SnGe4Se9Te (P3m1)

SnGe4Se9Te was built from SnPt4Se9Te (P3m1; itself made from PtSe2 by substitution) by replacing Pt by Ge.

We optimised the atoms and lattice with plane-wave rev-vdW-DF2 in VASP, keeping the symmetry. We then ran r2SCAN+rVV10 (VASP) on the result.

Computing times, on virtual CPUs of a shared server
Method | k-points | One run
rev-vdW-DF2 (VASP) | 10×10×1 | 1.7 min on 16 CPUs
r2SCAN+rVV10 (VASP) | 10×10×1 | 40 min on 2 CPUs
One run is the wall time to compute the 15-atom cell from scratch, at fixed geometry with those k-points, plus any analysis of its bands, orbitals and charges, which differs between methods.

The cell's proportions changed by 22% as it relaxed. The density of states is a broadened average over interpolated bands, and can be 20% or more from the value at the Fermi level itself.

data_SnGe4Se9Te
_symmetry_space_group_name_H-M 'P3m1'
_symmetry_Int_Tables_number 156
_cell_length_a 3.681
_cell_length_b 3.681
_cell_length_c 30.325
_cell_angle_alpha 90
_cell_angle_beta 90
_cell_angle_gamma 120
loop_
_atom_site_label
_atom_site_fract_x
_atom_site_fract_y
_atom_site_fract_z
Se1 0 0 0.1463
Se2 0.3333 0.6667 0.0521
Se3 0 0 0.3412
Se4 0.3333 0.6667 0.2458
Se5 0.3333 0.6667 0.4413
Se6 0 0 0.7571
Se7 0.3333 0.6667 0.6641
Se8 0 0 0.9527
Se9 0.3333 0.6667 0.8567
Sn1 0.6667 0.3333 0.6093
Te1 0 0 0.5371
Ge1 0.6667 0.3333 0.0024
Ge2 0.6667 0.3333 0.196
Ge3 0.6667 0.3333 0.3905
Ge4 0.6667 0.3333 0.8073

Formation energy (eV/atom): rev-vdW-DF2 gives −0.124
Volume per atom (Å³): rev-vdW-DF2 gives 23.72
Density of states within 0.4 eV of E_F (states/eV per atom): rev-vdW-DF2 gives 0.41, r2SCAN+rVV10 gives 0.31

It has no band gap in rev-vdW-DF2.